Relaxed structures from a DFT study of Al on Mo's site in MoTe2 (P63/mmc)

They can include metastable forms and reference structures, such as a clean host or a free molecule. Learned potentials proposed many of the starting structures, and made any amorphous part.

A periodic cell (MoTe2), relaxed in r2SCAN+rVV10:
{"group": "P2_1/m", "cell": {"a": 3.542, "b": 14.181, "c": 3.542, "beta": 120.0}, "sites": [["Mo", "2e", 0.1654, 0.25, 0.8338], ["Te", "4f", 0.1663, 0.6236, 0.8336]]}

A periodic cell (1 Al, 17 Mo and 36 Te atoms, charge -1, net moment 2 μB), relaxed in r2SCAN+rVV10:
54
Lattice="10.6266 0 0 5.3133 9.2029 0 0 0 14.1809" pbc="T T T"
Te 5.33 0.999 1.66
Te 8.887 7.183 1.678
Te 12.385 7.192 1.667
Te 1.823 0.978 1.774
Te 8.823 1.004 1.792
Te 3.508 4.071 1.798
Te 7.095 4.087 1.766
Te 10.611 4.165 1.771
Te 5.316 7.162 1.763
Mo 3.696 1.963 3.543
Mo 6.944 2.017 3.541
Al 10.671 2.084 3.543
Mo 5.319 5.113 3.542
Mo 8.81 5.26 3.542
Mo 12.401 5.286 3.541
Mo 7.178 8.071 3.542
Mo 14.086 8.074 3.543
Mo 10.643 8.197 3.542
Te 1.824 0.978 5.309
Te 8.822 1.003 5.293
Te 3.507 4.071 5.287
Te 7.095 4.087 5.318
Te 10.612 4.164 5.314
Te 5.316 7.162 5.324
Te 5.332 0.997 5.423
Te 8.887 7.182 5.406
Te 12.384 7.189 5.416
Te 3.539 2.045 8.834
Te 7.085 2.044 8.835
Te 10.625 2.045 8.837
Te 5.31 5.111 8.837
Te 8.853 5.11 8.834
Te 12.396 5.109 8.833
Te 7.08 8.18 8.835
Te 14.17 8.183 8.833
Te 10.625 8.182 8.851
Mo 1.777 1.022 10.631
Mo 5.315 1.035 10.634
Mo 8.855 1.024 10.632
Mo 3.54 4.09 10.631
Mo 7.088 4.091 10.631
Mo 10.628 4.098 10.632
Mo 5.314 7.162 10.632
Mo 8.849 7.156 10.632
Mo 12.409 7.156 10.631
Te 3.538 2.045 12.431
Te 7.088 2.044 12.431
Te 10.626 2.044 12.426
Te 5.311 5.11 12.425
Te 8.852 5.109 12.428
Te 12.397 5.11 12.429
Te 7.081 8.18 12.43
Te 10.627 8.177 12.415
Te 14.169 8.181 12.429

A periodic cell (1 Al, 17 Mo and 36 Te atoms, charge +1), relaxed in r2SCAN+rVV10:
54
Lattice="10.6266 0 0 5.3133 9.2029 0 0 0 14.1809" pbc="T T T"
Te 8.894 7.183 1.636
Te 1.836 0.878 1.72
Te 5.284 0.997 1.671
Te 7.09 4.093 1.723
Te 10.532 4.227 1.712
Te 5.324 7.151 1.719
Te 12.359 7.157 1.683
Te 3.554 4.1 1.796
Te 8.924 1.056 2.078
Mo 3.626 1.99 3.545
Mo 6.893 2.088 3.546
Al 11.423 2.514 3.544
Mo 5.394 5.155 3.545
Mo 12.384 5.208 3.544
Mo 8.73 5.306 3.547
Mo 7.188 7.973 3.543
Mo 14.124 7.987 3.547
Mo 10.607 8.18 3.545
Te 8.922 1.055 5.016
Te 3.553 4.1 5.294
Te 1.836 0.876 5.369
Te 5.283 0.995 5.42
Te 7.09 4.093 5.368
Te 10.533 4.223 5.376
Te 5.325 7.149 5.371
Te 12.359 7.153 5.409
Te 8.892 7.184 5.454
Te 3.539 2.048 8.842
Te 7.089 2.04 8.84
Te 10.621 2.043 8.836
Te 5.307 5.109 8.839
Te 8.847 5.109 8.85
Te 12.398 5.109 8.839
Te 7.076 8.177 8.849
Te 14.167 8.187 8.835
Te 10.625 8.182 8.854
Mo 1.769 1.03 10.634
Mo 5.317 1.033 10.636
Mo 8.86 1.027 10.634
Mo 3.543 4.092 10.634
Mo 7.081 4.087 10.635
Mo 10.63 4.089 10.634
Mo 5.309 7.158 10.634
Mo 8.853 7.159 10.635
Mo 12.407 7.158 10.633
Te 3.538 2.047 12.429
Te 7.09 2.039 12.433
Te 10.622 2.042 12.432
Te 5.308 5.108 12.43
Te 8.848 5.107 12.42
Te 12.399 5.109 12.427
Te 7.077 8.175 12.42
Te 10.628 8.178 12.416
Te 14.167 8.185 12.429

A periodic cell (1 Al, 17 Mo and 36 Te atoms, charge +1, net moment 2 μB), relaxed in r2SCAN+rVV10:
54
Lattice="10.6266 0 0 5.3133 9.2029 0 0 0 14.1809" pbc="T T T"
Te 8.894 7.185 1.623
Te 5.316 0.991 1.657
Te 7.09 4.089 1.741
Te 10.558 4.217 1.748
Te 5.315 7.155 1.736
Te 12.372 7.187 1.664
Te 1.837 0.905 1.754
Te 3.512 4.074 1.806
Te 8.861 1.022 1.893
Mo 3.672 1.951 3.544
Mo 6.925 2.048 3.541
Al 10.943 2.243 3.543
Mo 5.355 5.134 3.543
Mo 8.736 5.316 3.545
Mo 12.38 5.275 3.542
Mo 7.193 7.978 3.541
Mo 14.105 8.038 3.543
Mo 10.622 8.187 3.543
Te 8.861 1.023 5.189
Te 1.838 0.904 5.332
Te 3.511 4.074 5.28
Te 7.09 4.088 5.344
Te 10.558 4.215 5.337
Te 5.316 7.154 5.348
Te 5.318 0.991 5.429
Te 12.372 7.185 5.421
Te 8.893 7.186 5.462
Te 3.534 2.043 8.837
Te 7.083 2.041 8.837
Te 10.62 2.042 8.835
Te 5.302 5.106 8.837
Te 8.844 5.107 8.842
Te 12.393 5.107 8.836
Te 7.072 8.174 8.843
Te 14.165 8.181 8.835
Te 10.621 8.18 8.854
Mo 1.768 1.023 10.631
Mo 5.312 1.033 10.632
Mo 8.856 1.024 10.631
Mo 3.536 4.088 10.631
Mo 7.078 4.088 10.632
Mo 10.625 4.09 10.631
Mo 5.307 7.154 10.631
Mo 8.846 7.155 10.632
Mo 12.404 7.154 10.632
Te 3.534 2.043 12.427
Te 7.084 2.04 12.427
Te 10.621 2.042 12.427
Te 5.302 5.104 12.426
Te 8.845 5.106 12.42
Te 12.393 5.107 12.426
Te 7.074 8.174 12.421
Te 10.623 8.176 12.411
Te 14.165 8.18 12.425

A periodic cell (1 Al, 17 Mo and 36 Te atoms, net moment 1 μB), relaxed in r2SCAN+rVV10:
54
Lattice="10.6266 0 0 5.3133 9.2029 0 0 0 14.1809" pbc="T T T"
Te 1.825 0.9 1.709
Te 5.303 0.996 1.654
Te 7.08 4.103 1.736
Te 10.547 4.207 1.704
Te 5.325 7.136 1.73
Te 8.894 7.185 1.699
Te 12.366 7.169 1.667
Te 3.525 4.083 1.81
Te 8.93 1.056 2.096
Mo 3.633 1.949 3.545
Mo 6.884 2.086 3.546
Al 11.448 2.53 3.544
Mo 5.36 5.136 3.545
Mo 8.789 5.236 3.545
Mo 12.354 5.236 3.545
Mo 14.119 7.98 3.543
Mo 7.149 8.053 3.544
Mo 10.653 8.207 3.545
Te 8.926 1.062 4.994
Te 3.524 4.083 5.28
Te 1.824 0.896 5.378
Te 5.3 0.995 5.434
Te 7.081 4.103 5.354
Te 10.55 4.206 5.388
Te 5.324 7.135 5.359
Te 8.895 7.184 5.391
Te 12.369 7.172 5.423
Te 3.538 2.046 8.842
Te 7.088 2.041 8.84
Te 10.621 2.043 8.837
Te 5.306 5.108 8.837
Te 8.847 5.111 8.846
Te 12.396 5.109 8.839
Te 7.077 8.175 8.845
Te 14.168 8.186 8.836
Te 10.624 8.181 8.851
Mo 1.769 1.026 10.634
Mo 5.316 1.032 10.636
Mo 8.86 1.026 10.635
Mo 3.542 4.091 10.635
Mo 7.081 4.089 10.636
Mo 10.627 4.09 10.635
Mo 5.31 7.156 10.634
Mo 8.854 7.159 10.635
Mo 12.405 7.159 10.634
Te 3.537 2.045 12.431
Te 7.09 2.041 12.434
Te 10.622 2.042 12.432
Te 5.306 5.108 12.433
Te 8.847 5.109 12.424
Te 12.397 5.109 12.428
Te 7.079 8.175 12.423
Te 10.626 8.178 12.419
Te 14.168 8.185 12.43

A periodic cell (1 Al, 17 Mo and 36 Te atoms, net moment 3 μB), relaxed in r2SCAN+rVV10:
54
Lattice="10.6266 0 0 5.3133 9.2029 0 0 0 14.1809" pbc="T T T"
Te 5.332 0.998 1.646
Te 10.593 4.2 1.744
Te 8.905 7.193 1.681
Te 12.388 7.196 1.655
Te 1.837 0.942 1.756
Te 3.513 4.073 1.801
Te 7.097 4.097 1.761
Te 5.327 7.151 1.752
Te 8.856 1.019 1.903
Mo 3.691 1.959 3.545
Mo 6.919 2.04 3.545
Al 10.924 2.238 3.544
Mo 5.328 5.119 3.545
Mo 8.812 5.265 3.545
Mo 12.398 5.284 3.543
Mo 14.102 8.033 3.547
Mo 7.177 8.061 3.544
Mo 10.667 8.212 3.545
Te 8.853 1.016 5.192
Te 1.837 0.94 5.333
Te 3.512 4.073 5.287
Te 7.097 4.098 5.329
Te 10.593 4.198 5.343
Te 5.328 7.15 5.339
Te 5.332 0.996 5.445
Te 8.905 7.191 5.408
Te 12.386 7.192 5.435
Te 7.096 2.049 8.839
Te 10.632 2.049 8.838
Te 3.547 2.05 8.841
Te 5.317 5.114 8.839
Te 8.859 5.115 8.842
Te 12.405 5.114 8.839
Te 7.087 8.182 8.842
Te 14.179 8.189 8.838
Te 10.634 8.187 8.853
Mo 1.781 1.029 10.634
Mo 5.326 1.039 10.636
Mo 8.868 1.031 10.635
Mo 3.551 4.096 10.635
Mo 7.093 4.095 10.635
Mo 10.636 4.099 10.635
Mo 5.322 7.164 10.635
Mo 8.861 7.163 10.634
Mo 12.417 7.163 10.634
Te 3.546 2.05 12.43
Te 7.098 2.048 12.433
Te 10.633 2.048 12.431
Te 5.317 5.114 12.431
Te 8.858 5.115 12.427
Te 12.406 5.114 12.429
Te 7.088 8.182 12.427
Te 10.636 8.183 12.417
Te 14.178 8.188 12.431

A periodic cell (1 Al, 17 Mo and 36 Te atoms, charge -3), relaxed in r2SCAN+rVV10:
54
Lattice="10.6266 0 0 5.3133 9.2029 0 0 0 14.1809" pbc="T T T"
Te 5.313 0.996 1.677
Te 8.865 7.17 1.733
Te 12.373 7.18 1.688
Te 1.787 0.977 1.792
Te 8.811 0.997 1.819
Te 3.489 4.062 1.815
Te 7.075 4.092 1.771
Te 10.597 4.141 1.782
Te 5.308 7.142 1.769
Mo 3.662 1.947 3.557
Mo 6.921 2.028 3.551
Al 10.663 2.08 3.556
Mo 5.303 5.107 3.553
Mo 8.82 5.208 3.553
Mo 12.363 5.26 3.553
Mo 14.087 8.047 3.555
Mo 7.134 8.094 3.556
Mo 10.637 8.196 3.554
Te 1.794 0.974 5.323
Te 8.816 0.995 5.284
Te 3.488 4.065 5.293
Te 7.076 4.091 5.328
Te 10.597 4.136 5.326
Te 5.307 7.14 5.341
Te 5.318 0.995 5.431
Te 8.867 7.17 5.377
Te 12.373 7.179 5.42
Te 3.538 2.045 8.833
Te 7.089 2.043 8.834
Te 10.626 2.047 8.845
Te 5.31 5.11 8.836
Te 8.853 5.111 8.834
Te 12.395 5.109 8.833
Te 7.08 8.176 8.832
Te 14.171 8.184 8.829
Te 10.625 8.182 8.854
Mo 1.784 1.016 10.635
Mo 5.315 1.042 10.638
Mo 8.85 1.02 10.637
Mo 3.537 4.088 10.637
Mo 7.09 4.089 10.636
Mo 10.626 4.107 10.64
Mo 5.314 7.164 10.637
Mo 8.845 7.153 10.637
Mo 12.414 7.152 10.636
Te 3.537 2.044 12.443
Te 7.09 2.044 12.444
Te 10.627 2.044 12.429
Te 5.311 5.11 12.437
Te 8.849 5.112 12.443
Te 12.398 5.11 12.441
Te 7.082 8.179 12.441
Te 10.627 8.18 12.421
Te 14.17 8.184 12.44

A periodic cell (1 Al, 17 Mo and 36 Te atoms, charge -2, net moment 1 μB), relaxed in r2SCAN+rVV10:
54
Lattice="10.6266 0 0 5.3133 9.2029 0 0 0 14.1809" pbc="T T T"
Te 5.332 0.996 1.645
Te 8.885 7.189 1.675
Te 12.385 7.199 1.666
Te 1.82 0.982 1.773
Te 8.84 1.014 1.802
Te 3.497 4.064 1.814
Te 7.098 4.086 1.773
Te 10.612 4.168 1.765
Te 5.316 7.153 1.765
Mo 3.702 1.933 3.543
Mo 6.932 1.995 3.539
Al 10.689 2.096 3.541
Mo 5.321 5.111 3.542
Mo 8.825 5.268 3.542
Mo 12.374 5.294 3.54
Mo 7.172 8.072 3.542
Mo 14.084 8.075 3.544
Mo 10.645 8.211 3.542
Te 1.822 0.981 5.31
Te 8.841 1.013 5.28
Te 3.496 4.065 5.269
Te 7.098 4.084 5.309
Te 10.612 4.164 5.317
Te 5.316 7.152 5.322
Te 5.335 0.995 5.437
Te 8.885 7.188 5.409
Te 12.383 7.196 5.417
Te 3.539 2.044 8.832
Te 7.088 2.044 8.834
Te 10.627 2.047 8.838
Te 5.308 5.109 8.834
Te 8.852 5.11 8.833
Te 12.395 5.11 8.831
Te 7.078 8.178 8.832
Te 10.624 8.181 8.85
Te 14.171 8.185 8.831
Mo 1.779 1.019 10.631
Mo 5.316 1.036 10.635
Mo 8.856 1.024 10.632
Mo 3.538 4.089 10.632
Mo 7.087 4.09 10.632
Mo 10.627 4.102 10.634
Mo 5.313 7.16 10.632
Mo 8.847 7.155 10.632
Mo 12.41 7.156 10.63
Te 3.536 2.044 12.434
Te 7.09 2.044 12.434
Te 10.627 2.045 12.427
Te 5.309 5.108 12.43
Te 8.85 5.11 12.432
Te 12.397 5.111 12.432
Te 7.079 8.179 12.432
Te 10.626 8.177 12.415
Te 14.17 8.183 12.431

A periodic cell (1 Al, 17 Mo and 36 Te atoms, net moment 3 μB), relaxed in r2SCAN+rVV10:
54
Lattice="10.6266 0 0 5.3133 9.2029 0 0 0 14.1809" pbc="T T T"
Te 1.838 0.906 1.725
Te 5.325 0.981 1.664
Te 10.569 4.207 1.713
Te 8.885 7.175 1.684
Te 12.375 7.186 1.673
Te 3.495 4.053 1.801
Te 7.072 4.069 1.771
Te 5.294 7.133 1.763
Te 8.878 1.027 1.982
Mo 3.657 1.937 3.544
Al 10.983 2.263 3.494
Mo 8.788 5.242 3.541
Mo 12.37 5.251 3.541
Mo 7.149 8.041 3.543
Mo 6.895 2.019 3.577
Mo 5.302 5.097 3.553
Mo 14.076 8.012 3.579
Mo 10.642 8.19 3.553
Te 1.785 0.917 5.323
Te 8.788 0.971 5.258
Te 3.483 4.048 5.29
Te 7.074 4.085 5.339
Te 10.554 4.152 5.328
Te 5.309 7.124 5.351
Te 12.348 7.149 5.444
Te 8.876 7.167 5.408
Te 5.285 0.973 5.454
Te 3.537 2.042 8.837
Te 7.086 2.041 8.834
Te 10.624 2.042 8.836
Te 5.307 5.106 8.835
Te 8.85 5.107 8.838
Te 12.394 5.106 8.836
Te 7.078 8.174 8.838
Te 14.169 8.181 8.832
Te 10.624 8.179 8.85
Mo 1.772 1.021 10.632
Mo 5.316 1.031 10.632
Mo 8.858 1.022 10.63
Mo 3.541 4.088 10.63
Mo 7.083 4.087 10.63
Mo 10.627 4.091 10.633
Mo 5.311 7.156 10.63
Mo 8.851 7.154 10.631
Mo 12.407 7.155 10.63
Te 3.539 2.042 12.427
Te 7.089 2.04 12.428
Te 10.624 2.04 12.428
Te 5.308 5.106 12.426
Te 8.847 5.107 12.423
Te 12.398 5.108 12.425
Te 7.078 8.173 12.423
Te 10.627 8.175 12.415
Te 14.169 8.181 12.426

A periodic cell (1 Al, 17 Mo and 36 Te atoms, net moment 3 μB), relaxed in r2SCAN+rVV10 with forces of up to 0.11 eV/Å left:
54
Lattice="10.6266 0 0 5.3133 9.2029 0 0 0 14.1809" pbc="T T T"
Te 5.403 0.958 1.642
Te 1.908 0.901 1.745
Te 5.317 7.096 1.744
Te 8.928 7.116 1.669
Te 12.408 7.151 1.697
Te 8.913 0.939 1.837
Te 7.138 4.04 1.8
Te 3.54 4.06 1.773
Te 10.67 4.111 1.806
Mo 3.718 1.958 3.487
Mo 5.336 5.071 3.549
Mo 7.176 8.01 3.49
Mo 10.639 8.175 3.543
Mo 6.987 1.958 3.574
Mo 8.849 5.224 3.578
Mo 12.434 5.237 3.564
Mo 14.124 8.031 3.568
Al 10.282 2.292 3.712
Te 1.71 1.022 5.089
Te 3.536 4.023 5.297
Te 7.115 4.051 5.338
Te 5.351 7.11 5.333
Te 8.758 0.894 5.414
Te 5.293 0.97 5.421
Te 10.641 4.245 5.446
Te 8.864 7.205 5.407
Te 12.385 7.157 5.421
Te 3.53 2.033 8.86
Te 7.074 2.037 8.861
Te 10.622 2.036 8.856
Te 5.304 5.1 8.862
Te 8.843 5.106 8.861
Te 12.398 5.101 8.863
Te 7.073 8.175 8.861
Te 10.62 8.172 8.871
Te 14.167 8.166 8.863
Mo 1.766 1.016 10.66
Mo 5.308 1.022 10.66
Mo 8.853 1.016 10.651
Mo 3.539 4.077 10.661
Mo 7.08 4.083 10.657
Mo 10.622 4.086 10.652
Mo 5.311 7.148 10.661
Mo 12.401 7.146 10.657
Mo 8.846 7.15 10.658
Te 7.085 2.035 12.45
Te 8.849 5.098 12.45
Te 10.623 8.166 12.441
Te 14.164 8.172 12.45
Te 3.531 2.03 12.459
Te 10.617 2.037 12.45
Te 5.307 5.097 12.455
Te 12.389 5.098 12.451
Te 7.075 8.171 12.454

A periodic cell (1 Al, 17 Mo and 36 Te atoms, charge -2, net moment 1 μB), relaxed in r2SCAN+rVV10:
54
Lattice="10.6266 0 0 5.3133 9.2029 0 0 0 14.1809" pbc="T T T"
Te 8.678 0.951 1.564
Te 5.22 1.023 1.666
Te 7.078 4.128 1.736
Te 12.322 7.138 1.678
Te 5.312 7.173 1.729
Te 8.844 7.198 1.673
Te 1.712 0.979 1.806
Te 3.489 4.097 1.798
Te 10.53 4.13 1.8
Mo 6.954 2.036 3.435
Mo 14.086 8.117 3.44
Mo 5.311 5.145 3.527
Mo 10.587 8.203 3.523
Mo 3.591 2.011 3.567
Mo 12.359 5.221 3.569
Mo 8.788 5.291 3.556
Mo 7.152 8.083 3.556
Al 11.182 2.41 3.722
Te 9.017 1.148 4.972
Te 5.357 1.036 5.349
Te 3.523 4.114 5.312
Te 7.078 4.072 5.28
Te 5.262 7.2 5.294
Te 12.399 7.248 5.341
Te 8.871 7.211 5.417
Te 1.891 0.917 5.465
Te 10.566 4.31 5.47
Te 3.556 2.043 8.836
Te 7.101 2.034 8.833
Te 10.63 2.038 8.838
Te 5.32 5.107 8.833
Te 8.857 5.107 8.836
Te 12.41 5.109 8.831
Te 7.087 8.172 8.835
Te 10.638 8.179 8.847
Te 14.177 8.185 8.834
Mo 1.788 1.018 10.626
Mo 5.33 1.03 10.637
Mo 8.861 1.018 10.644
Mo 3.549 4.088 10.634
Mo 7.096 4.082 10.629
Mo 10.64 4.096 10.628
Mo 12.418 7.149 10.633
Mo 5.322 7.158 10.631
Mo 8.86 7.154 10.629
Te 3.545 2.041 12.431
Te 7.094 2.041 12.444
Te 10.64 2.042 12.426
Te 5.321 5.105 12.427
Te 8.862 5.106 12.425
Te 12.405 5.103 12.433
Te 7.092 8.178 12.427
Te 10.635 8.171 12.42
Te 14.178 8.172 12.438

A periodic cell (1 Al, 17 Mo and 36 Te atoms, charge -2, net moment 1 μB), relaxed in r2SCAN+rVV10:
54
Lattice="10.6266 0 0 5.3133 9.2029 0 0 0 14.1809" pbc="T T T"
Te 8.753 0.958 1.616
Te 10.652 4.314 1.6
Te 12.394 7.238 1.601
Te 5.306 1.039 1.667
Te 7.077 4.136 1.718
Te 8.866 7.249 1.724
Te 3.493 4.056 1.829
Te 5.355 7.19 1.764
Te 1.682 1.087 1.974
Al 10.261 2.344 3.307
Mo 7.009 2.062 3.484
Mo 5.316 5.141 3.531
Mo 8.863 5.195 3.48
Mo 12.386 5.372 3.507
Mo 14.084 8.072 3.501
Mo 10.701 8.229 3.529
Mo 3.698 1.945 3.605
Mo 7.164 8.121 3.608
Te 8.939 1.013 5.196
Te 10.696 4.129 5.24
Te 3.493 4.103 5.271
Te 7.119 4.117 5.277
Te 5.309 7.165 5.328
Te 1.917 0.953 5.443
Te 5.434 1.024 5.408
Te 8.944 7.14 5.353
Te 12.416 7.23 5.422
Te 3.544 2.047 8.797
Te 7.091 2.047 8.807
Te 10.625 2.048 8.81
Te 5.311 5.111 8.8
Te 8.855 5.109 8.804
Te 12.394 5.111 8.803
Te 7.082 8.175 8.795
Te 10.625 8.184 8.817
Te 14.172 8.188 8.806
Mo 1.781 1.02 10.594
Mo 5.316 1.037 10.606
Mo 8.857 1.027 10.61
Mo 3.542 4.09 10.603
Mo 7.085 4.094 10.602
Mo 10.628 4.101 10.611
Mo 5.319 7.16 10.604
Mo 8.849 7.159 10.602
Mo 12.407 7.159 10.602
Te 3.534 2.042 12.408
Te 7.085 2.049 12.406
Te 10.633 2.044 12.402
Te 5.309 5.111 12.404
Te 8.847 5.117 12.404
Te 12.403 5.114 12.4
Te 7.083 8.186 12.406
Te 10.624 8.18 12.392
Te 14.174 8.18 12.4

A periodic cell (1 Al, 37 Mo and 76 Te atoms, charge -1, net moment 2 μB), relaxed in r2SCAN+rVV10:
114
Lattice="-12.3977 -9.2029 0 -14.1688 6.1353 0 -7.0844 0 -14.1809" pbc="T T T"
Te -28.27 -2.085 -12.484
Te -10.688 -2.082 -12.461
Te -21.267 -1.993 -12.462
Te -17.722 -1.993 -12.494
Te -12.455 0.997 -12.466
Te -17.672 4.052 -12.474
Te -17.631 -8.228 -12.395
Te -26.563 -5.133 -12.42
Te -23.027 -5.12 -12.427
Te -15.978 -5.138 -12.394
Te -19.499 -5.038 -12.397
Te -14.196 -2.061 -12.419
Te -24.776 -2.05 -12.427
Te -26.584 1.001 -12.433
Te -23.044 1.04 -12.437
Te -19.499 1.034 -12.421
Te -15.958 1.01 -12.437
Te -8.94 0.985 -12.393
Te -21.271 4.111 -12.419
Mo -15.768 -7.239 -10.636
Al -19.485 -7.15 -10.636
Mo -28.344 -4.092 -10.636
Mo -24.794 -4.095 -10.636
Mo -14.173 -4.107 -10.634
Mo -21.333 -3.965 -10.636
Mo -17.7 -3.919 -10.635
Mo -26.559 -1.053 -10.635
Mo -8.963 -1.127 -10.634
Mo -23.009 -0.987 -10.635
Mo -19.474 -1.029 -10.635
Mo -15.982 -1.027 -10.635
Mo -12.419 -1.026 -10.634
Mo -24.828 2.033 -10.633
Mo -17.707 2.046 -10.636
Mo -14.188 2.006 -10.636
Mo -10.781 2.033 -10.635
Mo -21.277 2.056 -10.634
Mo -19.391 4.987 -10.636
Te -17.632 -8.229 -8.88
Te -15.978 -5.14 -8.877
Te -19.498 -5.04 -8.873
Te -14.196 -2.062 -8.85
Te -19.498 1.032 -8.85
Te -8.94 0.987 -8.875
Te -21.269 4.112 -8.85
Te -14.164 4.071 -8.852
Te -23.028 -5.119 -8.844
Te -12.415 -5.137 -8.835
Te -28.271 -2.085 -8.788
Te -24.774 -2.051 -8.843
Te -10.688 -2.082 -8.807
Te -21.266 -1.994 -8.808
Te -17.722 -1.993 -8.776
Te -23.042 1.039 -8.83
Te -15.957 1.01 -8.835
Te -12.454 0.999 -8.805
Te -17.672 4.05 -8.798
Te -19.479 -7.158 -5.353
Te -8.855 -1.023 -5.35
Te -10.626 2.048 -5.351
Te -15.936 -7.157 -5.344
Te -12.396 -7.157 -5.332
Te -24.796 -4.088 -5.343
Te -21.254 -4.087 -5.348
Te -17.707 -4.09 -5.348
Te -14.169 -4.091 -5.34
Te -10.628 -4.092 -5.339
Te -23.027 -1.023 -5.339
Te -19.482 -1.02 -5.341
Te -15.937 -1.021 -5.338
Te -12.399 -1.025 -5.341
Te -5.31 -1.021 -5.348
Te -21.255 2.045 -5.343
Te -17.712 2.046 -5.34
Te -14.171 2.05 -5.341
Te -15.938 5.113 -5.336
Mo -19.48 -5.11 -3.553
Mo -8.856 1.023 -3.555
Mo -14.17 -8.18 -3.538
Mo -23.026 -5.112 -3.546
Mo -15.94 -5.111 -3.544
Mo -12.398 -5.11 -3.538
Mo -8.856 -5.113 -3.544
Mo -24.793 -2.047 -3.538
Mo -21.254 -2.043 -3.544
Mo -17.71 -2.046 -3.546
Mo -14.169 -2.047 -3.541
Mo -10.625 -2.045 -3.546
Mo -7.084 -2.045 -3.549
Mo -19.483 1.024 -3.545
Mo -15.94 1.024 -3.543
Mo -12.398 1.025 -3.549
Mo -5.311 1.024 -3.55
Mo -17.711 4.091 -3.544
Mo -14.166 4.092 -3.541
Te -21.25 -4.093 -1.753
Te -12.395 -1.019 -1.751
Te -8.852 -1.019 -1.755
Te -5.315 -1.021 -1.751
Te -10.625 2.044 -1.754
Te -7.085 2.047 -1.756
Te -15.941 -7.156 -1.744
Te -12.396 -7.158 -1.738
Te -24.793 -4.091 -1.739
Te -17.711 -4.091 -1.746
Te -14.168 -4.091 -1.739
Te -10.624 -4.089 -1.742
Te -7.085 -4.089 -1.748
Te -23.023 -1.022 -1.74
Te -19.48 -1.021 -1.75
Te -15.941 -1.022 -1.747
Te -17.711 2.046 -1.748
Te -14.166 2.046 -1.746
Te -15.939 5.113 -1.74

A periodic cell (38 Mo and 76 Te atoms), relaxed in r2SCAN+rVV10:
114
Lattice="-12.3977 -9.2029 0 -14.1688 6.1353 0 -7.0844 0 -14.1809" pbc="T T T"
Te -17.71 -8.179 -12.433
Te -26.567 -5.112 -12.433
Te -23.024 -5.111 -12.433
Te -19.482 -5.111 -12.432
Te -15.939 -5.112 -12.432
Te -28.337 -2.044 -12.433
Te -24.796 -2.043 -12.433
Te -21.253 -2.044 -12.433
Te -17.71 -2.045 -12.433
Te -14.168 -2.044 -12.432
Te -10.624 -2.043 -12.433
Te -26.567 1.025 -12.432
Te -23.024 1.025 -12.433
Te -19.482 1.024 -12.433
Te -15.94 1.024 -12.433
Te -12.397 1.024 -12.432
Te -8.855 1.025 -12.433
Te -21.253 4.091 -12.432
Te -17.71 4.09 -12.433
Mo -19.48 -7.157 -10.635
Mo -15.938 -7.157 -10.636
Mo -28.337 -4.089 -10.636
Mo -24.795 -4.089 -10.636
Mo -21.253 -4.089 -10.636
Mo -17.71 -4.089 -10.635
Mo -14.168 -4.089 -10.635
Mo -26.566 -1.021 -10.636
Mo -23.024 -1.02 -10.636
Mo -19.481 -1.022 -10.637
Mo -15.939 -1.022 -10.636
Mo -12.396 -1.022 -10.636
Mo -8.854 -1.021 -10.635
Mo -24.793 2.047 -10.636
Mo -21.252 2.046 -10.635
Mo -17.71 2.046 -10.636
Mo -14.167 2.046 -10.636
Mo -10.625 2.047 -10.635
Mo -19.48 5.114 -10.636
Te -17.709 -8.178 -8.839
Te -23.024 -5.111 -8.839
Te -19.482 -5.112 -8.839
Te -15.939 -5.112 -8.838
Te -12.396 -5.111 -8.839
Te -28.337 -2.044 -8.839
Te -24.795 -2.044 -8.84
Te -21.253 -2.042 -8.84
Te -17.711 -2.044 -8.839
Te -14.168 -2.044 -8.838
Te -10.625 -2.043 -8.839
Te -23.023 1.024 -8.838
Te -19.481 1.022 -8.839
Te -15.939 1.024 -8.839
Te -12.396 1.022 -8.839
Te -8.854 1.024 -8.839
Te -21.252 4.093 -8.839
Te -17.71 4.091 -8.839
Te -14.168 4.091 -8.84
Te -19.483 -7.159 -5.341
Te -15.941 -7.159 -5.342
Te -12.399 -7.16 -5.342
Te -24.797 -4.092 -5.342
Te -21.255 -4.09 -5.342
Te -17.712 -4.091 -5.342
Te -14.17 -4.09 -5.342
Te -10.628 -4.092 -5.343
Te -23.026 -1.024 -5.342
Te -19.483 -1.023 -5.343
Te -15.94 -1.024 -5.342
Te -12.398 -1.025 -5.341
Te -8.855 -1.024 -5.341
Te -5.314 -1.024 -5.342
Te -21.255 2.043 -5.342
Te -17.712 2.044 -5.342
Te -14.169 2.044 -5.342
Te -10.627 2.043 -5.342
Te -15.942 5.111 -5.342
Mo -14.171 -8.182 -3.545
Mo -23.026 -5.114 -3.545
Mo -19.484 -5.113 -3.545
Mo -15.941 -5.113 -3.545
Mo -12.399 -5.114 -3.546
Mo -8.858 -5.115 -3.545
Mo -24.797 -2.047 -3.545
Mo -21.255 -2.045 -3.545
Mo -17.713 -2.046 -3.545
Mo -14.17 -2.046 -3.544
Mo -10.627 -2.047 -3.544
Mo -7.085 -2.047 -3.545
Mo -19.483 1.021 -3.546
Mo -15.941 1.022 -3.545
Mo -12.399 1.021 -3.545
Mo -8.856 1.021 -3.544
Mo -5.314 1.022 -3.545
Mo -17.713 4.089 -3.545
Mo -14.171 4.089 -3.545
Te -15.941 -7.158 -1.748
Te -12.398 -7.159 -1.748
Te -24.796 -4.092 -1.748
Te -21.254 -4.091 -1.748
Te -17.711 -4.091 -1.748
Te -14.168 -4.092 -1.748
Te -10.627 -4.093 -1.748
Te -7.084 -4.093 -1.749
Te -23.027 -1.025 -1.748
Te -19.483 -1.023 -1.748
Te -15.941 -1.023 -1.747
Te -12.398 -1.024 -1.748
Te -8.855 -1.024 -1.748
Te -5.314 -1.024 -1.747
Te -17.712 2.044 -1.749
Te -14.169 2.044 -1.748
Te -10.627 2.044 -1.748
Te -7.084 2.044 -1.747
Te -15.941 5.112 -1.748
